Relaxed structures: CdSnO3

One point defect at a time was put into CdSnO3: Sn-on-Cd antisite; F interstitial. The perfect cell has 40 atoms. Its lattice was held, and the atoms relaxed.

A neutral Sn-on-Cd antisite in CdSnO3 (R3c), 40-atom cell, relaxed in HSE06:
{"group": "R3", "cell": {"a": 11.03, "c": 14.059}, "sites": [["Cd", "3a", 0, 0, 0.5023], ["Cd", "9b", 0.165, 0.8307, 0.8317], ["Cd", "9b", 0.1659, 0.8306, 0.3325], ["O", "9b", 0.0042, 0.7938, 0.9706], ["O", "9b", 0.0055, 0.1975, 0.4684], ["O", "9b", 0.0071, 0.7022, 0.4688], ["O", "9b", 0.0093, 0.3104, 0.9666], ["O", "9b", 0.0248, 0.1567, 0.1288], ["O", "9b", 0.0272, 0.8685, 0.6361], ["O", "9b", 0.1711, 0.1406, 0.2994], ["O", "9b", 0.175, 0.0324, 0.8018], ["Sn", "3a", 0, 0, 0.2264], ["Sn", "3a", 0, 0, 0.7296], ["Sn", "3a", 0, 0, 0.9962], ["Sn", "9b", 0.0025, 0.4999, 0.2275], ["Sn", "9b", 0.1683, 0.8307, 0.0598]]}

A neutral Sn-on-Cd antisite in CdSnO3 (R3c), 40-atom cell, relaxed in PBEsol:
{"group": "R3", "cell": {"a": 11.063, "c": 14.057}, "sites": [["Cd", "3a", 0, 0, 0.5047], ["Cd", "9b", 0.1668, 0.3342, 0.8315], ["Cd", "9b", 0.1683, 0.3385, 0.3337], ["O", "9b", 0.0035, 0.8194, 0.9703], ["O", "9b", 0.0078, 0.1966, 0.4667], ["O", "9b", 0.0082, 0.6968, 0.4685], ["O", "9b", 0.0138, 0.3138, 0.9639], ["O", "9b", 0.0213, 0.1501, 0.127], ["O", "9b", 0.0271, 0.8663, 0.6347], ["O", "9b", 0.1761, 0.0305, 0.7988], ["O", "9b", 0.1788, 0.1502, 0.298], ["Sn", "3a", 0, 0, 0.0154], ["Sn", "3a", 0, 0, 0.2361], ["Sn", "3a", 0, 0, 0.7289], ["Sn", "9b", 0.1647, 0.3338, 0.5605], ["Sn", "9b", 0.1679, 0.8307, 0.0615]]}

A neutral Sn-on-Cd antisite in CdSnO3 (R3c), 40-atom cell, relaxed in r2SCAN:
{"group": "R3", "cell": {"a": 11.062, "c": 14.03}, "sites": [["Cd", "3a", 0, 0, 0.5022], ["Cd", "9b", 0.1651, 0.8309, 0.8309], ["Cd", "9b", 0.1665, 0.8305, 0.3321], ["O", "9b", 0.0035, 0.7957, 0.9715], ["O", "9b", 0.0056, 0.1976, 0.4685], ["O", "9b", 0.0072, 0.7021, 0.4693], ["O", "9b", 0.0106, 0.311, 0.9661], ["O", "9b", 0.0243, 0.1552, 0.1279], ["O", "9b", 0.0279, 0.8689, 0.6364], ["O", "9b", 0.1718, 0.1415, 0.2993], ["O", "9b", 0.1759, 0.0328, 0.8012], ["Sn", "3a", 0, 0, 0.2273], ["Sn", "3a", 0, 0, 0.73], ["Sn", "3a", 0, 0, 0.998], ["Sn", "9b", 0.0022, 0.4994, 0.2278], ["Sn", "9b", 0.1682, 0.8305, 0.0601]]}

A neutral F interstitial in CdSnO3 (R3c), 40-atom cell, spin-polarized, relaxed in HSE06:
41
Lattice="0 6.3683 4.6863 -5.5151 -3.1842 4.6863 5.5151 -3.1842 4.6863" pbc="T T T"
F 0.971 -0.232 1.726
Cd -2.729 -1.636 2.628
Cd 2.57 -1.698 2.821
O -1.743 0.305 2.769
O 1.208 1.681 3.1
O 0.193 -1.989 3.184
Sn 0.058 0.056 3.704
O -2.979 -2.813 4.596
O 1.769 -0.42 4.798
O 2.205 -3.287 5.025
O 4.456 -1.343 5.004
O -1.079 4.453 4.964
O -4.023 -0.22 5.139
Cd -2.679 1.527 5.094
O -0.499 1.476 5.082
Cd 2.58 1.657 5.079
Cd -0.029 -3.073 5.188
O -1.152 -1.025 5.195
O 1.773 3.766 5.279
Sn 2.763 -1.645 6.15
Sn -0.035 3.183 6.177
Sn -2.934 -1.623 6.269
Cd 5.453 0.092 7.034
O -1.861 2.725 6.989
O -1.724 -3.011 7.205
O 0.967 -1.921 7.193
O 1.219 1.823 7.157
O 0.556 -4.766 7.286
O 3.321 -0.039 7.289
O 3.866 2.906 7.345
O -2.193 -0.011 7.357
Cd -0.021 0.046 7.375
O -4.514 1.968 7.409
Sn -0.084 -3.175 8.469
Sn 2.752 1.52 8.5
Sn -2.74 1.639 8.491
O 1.595 0.165 9.529
O -0.974 1.349 9.495
O -0.718 -1.605 9.663
Sn -0.041 0.032 10.741
Cd -0.01 -0.022 13.821

A neutral F interstitial in CdSnO3 (R3c), 40-atom cell, spin-polarized, relaxed in PBEsol:
41
Lattice="0 6.3875 4.6855 -5.5317 -3.1938 4.6855 5.5317 -3.1938 4.6855" pbc="T T T"
F 0.978 -0.331 1.721
Cd 2.592 -1.668 2.818
O -1.794 0.249 2.795
O 1.195 1.626 3.026
O 0.229 -2.064 3.205
Sn 0.028 -0.014 3.711
O -3.057 -2.79 4.526
O 1.815 -0.405 4.783
Cd -2.676 1.599 4.848
Cd 2.593 1.693 4.923
O 2.158 -3.286 5.046
O -0.49 1.585 4.965
O 4.519 -1.336 5.071
O -1.154 4.543 5.08
Cd -0.076 -3.043 5.235
O -3.985 -0.14 5.159
O -1.035 -0.99 5.305
O 1.795 3.763 5.305
Sn 2.78 -1.65 6.157
Sn -2.87 -1.577 6.198
Sn -0.015 3.208 6.17
O -1.856 2.638 6.948
Cd 5.478 0.072 7.017
O 1.218 1.754 7.091
Cd -2.757 4.687 7.134
O -1.707 -3.015 7.193
Cd -0.079 0.034 7.169
O 0.556 -4.772 7.306
O 1.014 -1.884 7.269
O 3.357 -0.124 7.438
O 3.856 2.946 7.387
O -4.573 1.96 7.453
O -2.218 -0.102 7.552
Sn -0.058 -3.173 8.487
Sn 2.727 1.549 8.486
Sn -2.768 1.651 8.506
O -0.998 1.401 9.535
O 1.624 0.223 9.626
O -0.74 -1.653 9.743
Sn -0.069 0.038 10.744
Cd -0.005 -0.008 13.831

A neutral F interstitial in CdSnO3 (R3c), 40-atom cell, spin-polarized, relaxed in r2SCAN:
41
Lattice="0 6.3869 4.6766 -5.5312 -3.1935 4.6766 5.5312 -3.1935 4.6766" pbc="T T T"
F 0.982 -0.388 1.738
Cd 2.612 -1.669 2.804
O -1.77 0.277 2.761
O 1.188 1.602 2.981
O 0.116 -2.058 3.217
Sn 0.037 -0.012 3.694
O -3.012 -2.801 4.549
O 1.814 -0.417 4.744
Cd -2.67 1.597 4.85
O -0.463 1.618 4.902
Cd 2.596 1.691 4.923
O 2.167 -3.262 4.995
O 4.503 -1.33 5.035
O -3.979 -0.16 5.136
O -1.168 4.518 5.066
Cd -0.09 -3.039 5.236
O -1.042 -0.895 5.314
O 1.763 3.763 5.283
Sn 2.774 -1.645 6.13
Sn -2.858 -1.562 6.193
Sn -0.028 3.202 6.177
O -1.861 2.592 6.917
Cd 5.472 0.07 7.021
O 1.2 1.777 7.095
O -1.676 -2.991 7.168
O 1.024 -1.907 7.24
Cd -2.722 4.686 7.165
O 0.568 -4.78 7.295
Cd -0.07 0.025 7.315
O 3.33 -0.091 7.374
O -4.563 1.967 7.441
O 3.865 2.925 7.358
O -2.24 -0.107 7.555
Sn -0.043 -3.182 8.471
Sn 2.725 1.554 8.467
Sn -2.769 1.65 8.495
O -1.009 1.375 9.531
O 1.595 0.221 9.563
O -0.707 -1.638 9.694
Sn -0.055 0.032 10.739
Cd -0.004 -0.017 13.834
